Relaxed structures: SrFeCoSi2

In SrFeCoSi2, a fraction x of the Co atoms was replaced by Mn. Every composition used one cell of 10 atoms with 2 of these sites, and the atoms and the lattice relaxed.

SrFeCoSi2 (F222), relaxed in PBEsol:
{"group": "F222", "cell": {"a": 5.59, "b": 5.591, "c": 10.28}, "sites": [["Co", "4c", 0.25, 0.25, 0.25], ["Fe", "4d", 0.25, 0.25, 0.75], ["Si", "8g", 0, 0, 0.3534], ["Sr", "4a", 0, 0, 0]]}

SrFeCoSi2 (started in F222), relaxed in r2SCAN:
{"group": "I-4m2", "cell": {"a": 3.974, "c": 10.593}, "sites": [["Co", "2d", 0, 0.5, 0.75], ["Fe", "2c", 0, 0.5, 0.25], ["Si", "4e", 0, 0, 0.3469], ["Sr", "2a", 0, 0, 0]]}

SrFeCoSi2 (F222), relaxed in HSE06:
{"group": "F222", "cell": {"a": 5.64, "b": 5.641, "c": 10.489}, "sites": [["Co", "4d", 0.25, 0.25, 0.75], ["Fe", "4c", 0.25, 0.25, 0.25], ["Si", "8g", 0, 0, 0.3404], ["Sr", "4a", 0, 0, 0]]}

SrFeMnSi2 (I-4m2), spin-polarized, relaxed in PBEsol:
{"group": "I-4m2", "cell": {"a": 3.943, "c": 10.617}, "sites": [["Fe", "2c", 0, 0.5, 0.25], ["Mn", "2d", 0, 0.5, 0.75], ["Si", "4e", 0, 0, 0.3639], ["Sr", "2a", 0, 0, 0]]}
